Crystal record: In3AlN2Sb2 (Pm)

This crystal was derived from In3AlP2Sb2 (Pm; itself made from InSb by substitution) by replacing P by N.

Method
r2SCAN: meta-GGA DFT, gave the structure
HSE06: hybrid DFT, relaxed for itself
PBEsol: plane-wave DFT, relaxed for itself
MACE-MPA-0: machine-learned potential, relaxed for itself

Computing times, on virtual CPUs of a shared Intel Xeon server
Method | k-points | One run
r2SCAN | 6×9×5 | 3.2 min on 2 CPUs
PBEsol | 6×9×5 | 4.6 min on 1 CPU
HSE06 | 5×7×4 | 3.5 min on 6 CPUs
HSE12s | 5×7×4 | 3.8 min on 6 CPUs
MACE-MPA-0 | n/a | under 1 s on 1 CPU
One run is the wall time to compute the 8-atom cell from scratch, at fixed geometry with those k-points, plus any analysis of its bands, orbitals and charges, which differs between methods.

The cell's proportions changed by 37% as it relaxed. HSE06 tends to make a metal's bands too wide and its moments too large, so a GGA is often nearer to measurement. The density of states is a broadened average over interpolated bands, and can be 20% or more from the value at the Fermi level itself.

Structure
The crystal is monoclinic, Pm (No. 6), with a = 5.396 Å, b = 3.313 Å, c = 9.163 Å, β = 91.8°. Its sites are Al 1b (0.558, 1/2, 0.185); N 1b (0.301, 1/2, 0.047), 1a (0.734, 0, 0.208); In 1a (0.054, 0, 0.072), 1b (0.357, 1/2, 0.799), 1a (0.842, 0, 0.452); Sb 1a (0.833, 0, 0.781), 1b (0.321, 1/2, 0.456).

Stability
At 0 K, r2SCAN finds no imaginary vibration at the zone centre, though MACE-MPA-0 finds it unstable, with imaginary vibration in a supercell of 64 atoms (down to 69i cm⁻¹).

Properties
Property | r2SCAN | HSE06 | PBEsol | MACE-MPA-0
Formation energy (eV/atom) | −0.206 | −0.125 | −0.147 | −0.125
Volume per atom (Å³) | 20.46 | 20.71 | 20.13 | 21.21
Bulk modulus (GPa) | n/a | n/a | 70 | 58
Density of states within 0.4 eV of E_F (states/eV per atom) | 0.25 | 0.20 | 0.26 | n/a

It has no band gap in r2SCAN. It has none in HSE06 or HSE12s either.